Crystal record: Sc2Co3Ir (R-3m)

This crystal was derived from Sc2Fe3Ir (R-3m) by replacing Fe by Co.

How was it computed?
PBEsol: plane-wave DFT (our DFT code), gave the structure
HSE06: hybrid DFT (our DFT code), relaxed for itself
SevenNet-l3i5: machine-learned potential, relaxed for itself
mBEEF: meta-GGA DFT (VASP), at the PBEsol geometry

Computing times, on virtual CPUs of a shared AMD EPYC server
Method | k-points | One run
PBEsol (our DFT code) | 9×9×9 | 30 s on 1 CPU
mBEEF (VASP) | 9×9×9 | not given
r2SCAN (our DFT code) | 9×9×9 | 31 s on 1 CPU
HSE06 (our DFT code) | 7×7×7 | 40 s on 4 CPUs
SevenNet-l3i5 | n/a | under 1 s on 1 CPU
PBEsol+DMFT (w2dynamics) | 12×12×12 | not given
One run is the wall time to compute the 6-atom cell from scratch, at fixed geometry with those k-points, plus any analysis of its bands, orbitals and charges, which differs between methods. DMFT's k-points and times are for primitive cells, which can have fewer atoms, and one run covers its bands and all the iterations of its loop.

The properties listed below are for a state with no moment on Co. HSE06 tends to make a metal's bands too wide and its moments too large, so a GGA is often nearer to measurement. mBEEF is a meta-GGA that was fitted to molecules, solids and adsorption together. The density of states is a broadened average over interpolated bands, and can be 20% or more from the value at the Fermi level itself.

Where are the atoms?
{"space_group": "R-3m (No. 166, hexagonal axes)", "abc_angstrom": [4.81, 4.81, 12.28], "angles": [90, 90, 120], "sites": [["Sc", "6c", 0, 0, 0.3775], ["Co", "9d", 0, 0.5, 0.5], ["Ir", "3a", 0, 0, 0]]}

What does the calculation predict?
Property | Method and value
Formation energy (eV/atom) | PBEsol gives −0.517, HSE06 gives −0.088, SevenNet-l3i5 gives −0.528
Volume per atom (Å³) | PBEsol gives 13.67, HSE06 gives 13.75, SevenNet-l3i5 gives 14.52
Bulk modulus (GPa) | PBEsol gives 196, HSE06 gives 193, SevenNet-l3i5 gives 156
Density of states at E_F (states/eV per atom) | PBEsol gives 1.12, HSE06 gives 0.64, mBEEF gives 1.02
Shear modulus (GPa) | PBEsol gives 85, HSE06 gives 72, SevenNet-l3i5 gives 46
Debye temperature from elasticity (K) | PBEsol gives 422, HSE06 gives 389, SevenNet-l3i5 gives 315
Highest phonon at Γ (cm⁻¹) | PBEsol gives 318, HSE06 gives 300, SevenNet-l3i5 gives 287

It has no band gap in PBEsol, and the states at the Fermi level are mainly Co d. It has none in HSE06 either. Dynamical mean-field theory (PBEsol+DMFT in w2dynamics; U = 7.3 eV and J = 0.88 eV on Co d) describes the paramagnet at 600 K. Such results depend on U and J. The paramagnet is a Fermi liquid. It has a mass enhancement of 1.4 and no large unscreened d moment.

What is known of its stability?
At 0 K, PBEsol finds no imaginary vibration at the zone centre.